Relaxed structures: La5Cu4Zn

Films of La5Cu4Zn with (101) faces were cut to different thicknesses. Each has the bulk's composition, and bare surfaces. Indices refer to the conventional cell of the ordered crystal (P4/mmm). On the cubic axes of the simpler crystal in which Cu and Zn aren't told apart, (101) is of the type {510}. The in-plane lattice was held at the bulk's, and all atoms relaxed.

La5Cu4Zn (P4/mmm), relaxed in PBEsol:
{"group": "P4/mmm", "cell": {"a": 3.597, "c": 18.167}, "sites": [["Cu", "2h", 0.5, 0.5, 0.098], ["Cu", "2h", 0.5, 0.5, 0.2961], ["La", "1a", 0, 0, 0], ["La", "2g", 0, 0, 0.1979], ["La", "2g", 0, 0, 0.3946], ["Zn", "1d", 0.5, 0.5, 0.5]]}

La5Cu4Zn (P4/mmm), relaxed in r2SCAN+rVV10:
{"group": "P4/mmm", "cell": {"a": 3.636, "c": 18.346}, "sites": [["Cu", "2h", 0.5, 0.5, 0.0979], ["Cu", "2h", 0.5, 0.5, 0.2964], ["La", "1a", 0, 0, 0], ["La", "2g", 0, 0, 0.198], ["La", "2g", 0, 0, 0.3945], ["Zn", "1d", 0.5, 0.5, 0.5]]}

The (101) surface of La5Cu4Zn (P4/mmm), 3.5 Å film, relaxed in r2SCAN:
10
Lattice="18.8171 0 0 0 3.6591 0 0 0 15.8369" pbc="T T F"
La 14.441 0 5.914
La 6.261 0 7.557
Cu 15.813 1.83 7.639
Cu 13.397 1.83 7.831
La 18.107 0 7.918
Zn 8.699 1.83 7.918
Cu 4.001 1.83 8.006
Cu 1.585 1.83 8.198
La 11.137 0 8.28
La 2.957 0 9.923

The (101) surface of La5Cu4Zn (P4/mmm), 3.5 Å film, relaxed in PBEsol:
10
Lattice="18.5197 0 0 0 3.5966 0 0 0 15.8369" pbc="T T F"
La 14.121 0 6.072
La 6.182 0 7.385
Cu 15.566 1.798 7.741
Cu 3.946 1.798 7.801
La 17.821 0 7.918
Zn 8.561 1.798 7.918
Cu 13.177 1.798 8.036
Cu 1.556 1.798 8.096
La 10.941 0 8.452
La 3.002 0 9.765

The (101) surface of La5Cu4Zn (P4/mmm), 3.5 Å film, relaxed in r2SCAN+rVV10:
10
Lattice="18.7066 0 0 0 3.6359 0 0 0 15.8369" pbc="T T F"
La 14.328 0 5.931
La 6.221 0 7.498
Cu 15.719 1.818 7.651
La 18.001 0 7.918
Zn 8.648 1.818 7.918
Cu 13.323 1.818 7.88
Cu 3.972 1.818 7.957
Cu 1.576 1.818 8.186
La 11.074 0 8.339
La 2.968 0 9.906

The (101) surface of La5Cu4Zn (P4/mmm), 7.1 Å film, relaxed in r2SCAN:
20
Lattice="18.8171 0 0 0 3.6591 0 0 0 19.3651" pbc="T T F"
Cu 1.947 1.83 6.763
La 11.077 0 7.16
Cu 4.36 1.83 7.287
La 14.407 0 7.48
La 18.317 0 7.897
La 6.674 0 8.191
Zn 9.208 1.83 8.709
La 2.767 0 8.917
Cu 16.298 1.83 9.076
Cu 11.784 1.83 9.307
Cu 4.904 1.83 10.058
Cu 0.39 1.83 10.289
La 13.921 0 10.448
Zn 7.48 1.83 10.656
La 10.014 0 11.174
La 17.188 0 11.469
La 2.281 0 11.885
Cu 12.328 1.83 12.078
La 5.611 0 12.206
Cu 14.741 1.83 12.602

The (101) surface of La5Cu4Zn (P4/mmm), 7.1 Å film, relaxed in PBEsol:
20
Lattice="18.5197 0 0 0 3.5966 0 0 0 19.3651" pbc="T T F"
Cu 1.883 1.798 6.733
La 10.999 0 7.238
Cu 4.295 1.798 7.301
La 14.191 0 7.574
La 18.017 0 7.835
La 6.58 0 8.167
Zn 9.102 1.798 8.746
La 2.653 0 8.884
Cu 16.129 1.798 9.215
Cu 11.644 1.798 9.392
Cu 4.78 1.798 9.973
Cu 0.295 1.798 10.15
La 13.771 0 10.481
Zn 7.323 1.798 10.62
La 9.844 0 11.198
La 16.927 0 11.53
La 2.233 0 11.791
La 5.425 0 12.127
Cu 12.129 1.798 12.064
Cu 14.541 1.798 12.632

The (101) surface of La5Cu4Zn (P4/mmm), 7.1 Å film, relaxed in r2SCAN+rVV10:
20
Lattice="18.7066 0 0 0 3.6359 0 0 0 19.3651" pbc="T T F"
Cu 1.94 1.818 6.733
La 11.051 0 7.188
Cu 4.342 1.818 7.289
La 14.324 0 7.513
La 18.21 0 7.863
La 6.651 0 8.162
Zn 9.175 1.818 8.731
La 2.723 0 8.9
Cu 16.248 1.818 9.139
Cu 11.73 1.818 9.352
Cu 4.86 1.818 10.013
Cu 0.342 1.818 10.226
La 13.867 0 10.465
Zn 7.415 1.818 10.634
La 9.939 0 11.203
La 17.086 0 11.502
La 2.266 0 11.852
Cu 12.248 1.818 12.076
La 5.539 0 12.177
Cu 14.65 1.818 12.632

The (101) surface of La5Cu4Zn (P4/mmm), 10.6 Å film, relaxed in r2SCAN:
30
Lattice="18.8171 0 0 0 3.6591 0 0 0 22.8932" pbc="T T F"
La 10.886 0 6.509
Cu 1.991 1.83 6.98
La 14.573 0 7.425
La 18.254 0 7.653
Cu 4.454 1.83 7.683
Zn 9.188 1.83 8.195
Cu 12.202 1.83 8.323
La 6.761 0 8.968
La 2.711 0 9.087
Cu 16.35 1.83 9.124
Cu 0.327 1.83 9.867
La 10.469 0 10.339
Cu 4.758 1.83 10.344
La 13.926 0 10.421
La 17.398 0 11.447
Zn 7.989 1.83 11.447
La 2.052 0 12.472
Cu 11.22 1.83 12.549
La 5.509 0 12.554
Cu 15.651 1.83 13.026
La 13.267 0 13.807
Cu 18.445 1.83 13.769
La 9.217 0 13.925
Cu 3.777 1.83 14.57
Zn 6.791 1.83 14.698
La 16.541 0 15.24
Cu 11.524 1.83 15.211
La 1.405 0 15.468
Cu 13.987 1.83 15.913
La 5.092 0 16.384

The (101) surface of La5Cu4Zn (P4/mmm), 10.6 Å film, relaxed in PBEsol:
30
Lattice="18.5197 0 0 0 3.5966 0 0 0 22.8932" pbc="T T F"
La 10.802 0 6.563
Cu 1.939 1.798 7.021
La 14.392 0 7.505
La 17.964 0 7.658
Cu 4.397 1.798 7.732
Zn 9.037 1.798 8.202
Cu 12.039 1.798 8.416
La 6.634 0 9.003
La 2.649 0 9.118
Cu 16.109 1.798 9.195
Cu 0.319 1.798 9.876
La 10.298 0 10.33
Cu 4.66 1.798 10.387
La 13.685 0 10.473
La 17.123 0 11.447
Zn 7.863 1.798 11.447
La 2.041 0 12.42
Cu 11.066 1.798 12.506
La 5.428 0 12.564
Cu 15.407 1.798 13.017
Cu 18.137 1.798 13.698
La 13.077 0 13.775
La 9.092 0 13.89
Cu 3.686 1.798 14.477
Zn 6.688 1.798 14.691
La 16.281 0 15.235
Cu 11.329 1.798 15.161
La 1.333 0 15.388
Cu 13.786 1.798 15.872
La 4.924 0 16.33

The (101) surface of La5Cu4Zn (P4/mmm), 10.6 Å film, relaxed in r2SCAN+rVV10:
30
Lattice="18.7066 0 0 0 3.6359 0 0 0 22.8932" pbc="T T F"
La 10.825 0 6.52
Cu 1.985 1.818 6.964
La 14.489 0 7.465
La 18.145 0 7.652
Cu 4.435 1.818 7.684
Zn 9.135 1.818 8.215
Cu 12.119 1.818 8.356
La 6.714 0 8.974
La 2.68 0 9.082
Cu 16.256 1.818 9.154
Cu 0.321 1.818 9.878
La 10.411 0 10.352
Cu 4.707 1.818 10.35
La 13.826 0 10.453
La 17.296 0 11.447
Zn 7.942 1.818 11.447
La 2.059 0 12.44
La 5.474 0 12.541
Cu 11.178 1.818 12.543
Cu 15.563 1.818 13.015
Cu 18.335 1.818 13.739
La 13.205 0 13.811
La 9.17 0 13.919
Cu 3.766 1.818 14.538
Zn 6.749 1.818 14.679
La 16.446 0 15.241
Cu 11.45 1.818 15.209
La 1.395 0 15.428
Cu 13.899 1.818 15.929
La 5.059 0 16.373

The (101) surface of La5Cu4Zn (P4/mmm), 14.1 Å film, relaxed in r2SCAN:
40
Lattice="18.8171 0 0 0 3.6591 0 0 0 26.4214" pbc="T T F"
Cu 2.352 1.83 6.779
La 11.527 0 7.023
Cu 4.78 1.83 7.325
La 14.779 0 7.66
La 18.707 0 7.896
La 7.058 0 8.277
Zn 9.587 1.83 8.472
La 3.206 0 8.906
Cu 16.716 1.83 9.145
Cu 12.34 1.83 9.162
Cu 5.355 1.83 10.092
Cu 0.608 1.83 10.214
La 14.311 0 10.683
La 10.476 0 10.802
Zn 7.903 1.83 10.777
La 17.446 0 11.576
La 2.409 0 12.014
Cu 12.371 1.83 12.146
La 5.975 0 12.409
Cu 14.881 1.83 13.139
Cu 0.387 1.83 13.282
La 9.293 0 14.012
Cu 2.897 1.83 14.275
La 12.859 0 14.408
La 16.64 0 14.845
La 4.793 0 15.619
Zn 7.365 1.83 15.644
La 0.958 0 15.738
Cu 14.661 1.83 16.207
Cu 9.914 1.83 16.33
Cu 2.929 1.83 17.259
Cu 17.369 1.83 17.277
La 12.063 0 17.515
Zn 5.682 1.83 17.949
La 8.211 0 18.144
La 15.379 0 18.525
La 0.49 0 18.762
Cu 10.488 1.83 19.096
La 3.741 0 19.398
Cu 12.916 1.83 19.643

The (101) surface of La5Cu4Zn (P4/mmm), 14.1 Å film, relaxed in PBEsol:
40
Lattice="18.5197 0 0 0 3.5966 0 0 0 26.4214" pbc="T T F"
Cu 2.292 1.798 6.886
La 11.381 0 7.11
Cu 4.7 1.798 7.474
La 14.56 0 7.776
La 18.435 0 7.971
La 6.904 0 8.491
Zn 9.423 1.798 8.524
La 3.093 0 9.019
Cu 12.166 1.798 9.24
Cu 16.472 1.798 9.26
Cu 0.583 1.798 10.281
Cu 5.195 1.798 10.252
La 14.109 0 10.736
La 10.297 0 10.824
Zn 7.757 1.798 10.961
La 17.13 0 11.64
La 2.406 0 12.018
Cu 12.161 1.798 12.16
La 5.807 0 12.581
Cu 14.644 1.798 13.16
Cu 0.383 1.798 13.262
La 9.22 0 13.84
Cu 2.866 1.798 14.262
La 12.621 0 14.403
La 16.417 0 14.781
Zn 7.27 1.798 15.46
La 4.73 0 15.597
La 0.918 0 15.685
Cu 14.445 1.798 16.141
Cu 9.832 1.798 16.17
Cu 2.862 1.798 17.181
Cu 17.075 1.798 17.161
La 11.935 0 17.403
La 8.123 0 17.931
Zn 5.604 1.798 17.898
La 15.112 0 18.45
La 0.467 0 18.645
Cu 10.327 1.798 18.948
La 3.646 0 19.312
Cu 12.736 1.798 19.536

The (101) surface of La5Cu4Zn (P4/mmm), 14.1 Å film, relaxed in r2SCAN+rVV10:
40
Lattice="18.7066 0 0 0 3.6359 0 0 0 26.4214" pbc="T T F"
Cu 2.327 1.818 6.799
La 11.453 0 7.051
Cu 4.741 1.818 7.358
La 14.685 0 7.7
La 18.597 0 7.916
La 6.997 0 8.334
Zn 9.518 1.818 8.504
La 3.163 0 8.938
Cu 12.26 1.818 9.196
Cu 16.618 1.818 9.187
Cu 5.293 1.818 10.145
Cu 0.596 1.818 10.235
La 14.225 0 10.709
La 10.402 0 10.824
Zn 7.841 1.818 10.826
La 17.324 0 11.601
La 2.411 0 12
Cu 12.283 1.818 12.167
La 5.918 0 12.465
Cu 14.788 1.818 13.151
Cu 0.391 1.818 13.271
La 9.261 0 13.957
Cu 2.896 1.818 14.254
La 12.768 0 14.421
La 16.562 0 14.82
La 4.777 0 15.597
Zn 7.338 1.818 15.595
La 0.954 0 15.712
Cu 14.583 1.818 16.187
Cu 9.886 1.818 16.276
Cu 2.919 1.818 17.226
Cu 17.268 1.818 17.234
La 12.016 0 17.483
Zn 5.661 1.818 17.917
La 8.182 0 18.087
La 15.288 0 18.505
La 0.494 0 18.722
Cu 10.438 1.818 19.064
La 3.726 0 19.37
Cu 12.852 1.818 19.622
